Relaxed structures: Fe3Al

In Fe3Al, one Al atom in 8 was replaced by Sc, Zr or Hf. All runs used one cell of 32 atoms, in which the atoms and the lattice relaxed.

Sc substituting for Al in Fe3Al (Fm-3m), 1 in 8, spin-polarized, relaxed in r2SCAN:
{"group": "Fm-3m", "cell": {"a": 11.653}, "sites": [["Al", "4a", 0, 0, 0], ["Al", "24d", 0, 0.25, 0.25], ["Fe", "8c", 0.25, 0.25, 0.25], ["Fe", "24e", 0, 0, 0.2454], ["Fe", "32f", 0.1251, 0.1251, 0.1251], ["Fe", "32f", 0.1267, 0.1267, 0.3733], ["Sc", "4b", 0, 0, 0.5]]}

Sc substituting for Al in Fe3Al (Fm-3m), 1 in 8, spin-polarized, relaxed in PBEsol:
{"group": "Fm-3m", "cell": {"a": 11.381}, "sites": [["Al", "4a", 0, 0, 0], ["Al", "24d", 0, 0.25, 0.25], ["Fe", "8c", 0.25, 0.25, 0.25], ["Fe", "24e", 0, 0, 0.247], ["Fe", "32f", 0.1253, 0.1253, 0.1253], ["Fe", "32f", 0.1267, 0.1267, 0.3733], ["Sc", "4b", 0, 0, 0.5]]}

Sc substituting for Al in Fe3Al (Fm-3m), 1 in 8, spin-polarized, relaxed in r2SCAN+rVV10:
{"group": "Fm-3m", "cell": {"a": 11.613}, "sites": [["Al", "4a", 0, 0, 0], ["Al", "24d", 0, 0.25, 0.25], ["Fe", "8c", 0.25, 0.25, 0.25], ["Fe", "24e", 0, 0, 0.2455], ["Fe", "32f", 0.1251, 0.1251, 0.1251], ["Fe", "32f", 0.1266, 0.1266, 0.3734], ["Sc", "4b", 0, 0, 0.5]]}

Zr substituting for Al in Fe3Al (Fm-3m), 1 in 8, spin-polarized, relaxed in r2SCAN:
{"group": "Fm-3m", "cell": {"a": 11.673}, "sites": [["Al", "4a", 0, 0, 0], ["Al", "24d", 0, 0.25, 0.25], ["Fe", "8c", 0.25, 0.25, 0.25], ["Fe", "24e", 0, 0, 0.245], ["Fe", "32f", 0.1249, 0.1249, 0.1249], ["Fe", "32f", 0.1274, 0.1274, 0.3726], ["Zr", "4b", 0, 0, 0.5]]}

Zr substituting for Al in Fe3Al (Fm-3m), 1 in 8, spin-polarized, relaxed in PBEsol:
{"group": "Fm-3m", "cell": {"a": 11.398}, "sites": [["Al", "4a", 0, 0, 0], ["Al", "24d", 0, 0.25, 0.25], ["Fe", "8c", 0.25, 0.25, 0.25], ["Fe", "24e", 0, 0, 0.2453], ["Fe", "32f", 0.1253, 0.1253, 0.1253], ["Fe", "32f", 0.1271, 0.1271, 0.3729], ["Zr", "4b", 0, 0, 0.5]]}

Zr substituting for Al in Fe3Al (Fm-3m), 1 in 8, spin-polarized, relaxed in r2SCAN+rVV10:
{"group": "Fm-3m", "cell": {"a": 11.632}, "sites": [["Al", "4a", 0, 0, 0], ["Al", "24d", 0, 0.25, 0.25], ["Fe", "8c", 0.25, 0.25, 0.25], ["Fe", "24e", 0, 0, 0.2451], ["Fe", "32f", 0.1249, 0.1249, 0.1249], ["Fe", "32f", 0.1273, 0.1273, 0.3727], ["Zr", "4b", 0, 0, 0.5]]}

Hf substituting for Al in Fe3Al (Fm-3m), 1 in 8, spin-polarized, relaxed in r2SCAN:
{"group": "Fm-3m", "cell": {"a": 11.662}, "sites": [["Al", "4a", 0, 0, 0], ["Al", "24d", 0, 0.25, 0.25], ["Fe", "8c", 0.25, 0.25, 0.25], ["Fe", "24e", 0, 0, 0.246], ["Fe", "32f", 0.1249, 0.1249, 0.1249], ["Fe", "32f", 0.1273, 0.1273, 0.3727], ["Hf", "4b", 0, 0, 0.5]]}

Hf substituting for Al in Fe3Al (Fm-3m), 1 in 8, spin-polarized, relaxed in PBEsol:
{"group": "Fm-3m", "cell": {"a": 11.392}, "sites": [["Al", "4a", 0, 0, 0], ["Al", "24d", 0, 0.25, 0.25], ["Fe", "8c", 0.25, 0.25, 0.25], ["Fe", "24e", 0, 0, 0.2463], ["Fe", "32f", 0.1252, 0.1252, 0.1252], ["Fe", "32f", 0.1273, 0.1273, 0.3727], ["Hf", "4b", 0, 0, 0.5]]}

Hf substituting for Al in Fe3Al (Fm-3m), 1 in 8, spin-polarized, relaxed in r2SCAN+rVV10:
{"group": "Fm-3m", "cell": {"a": 11.623}, "sites": [["Al", "4a", 0, 0, 0], ["Al", "24d", 0, 0.25, 0.25], ["Fe", "8c", 0.25, 0.25, 0.25], ["Fe", "24e", 0, 0, 0.2461], ["Fe", "32f", 0.1248, 0.1248, 0.1248], ["Fe", "32f", 0.1273, 0.1273, 0.3727], ["Hf", "4b", 0, 0, 0.5]]}
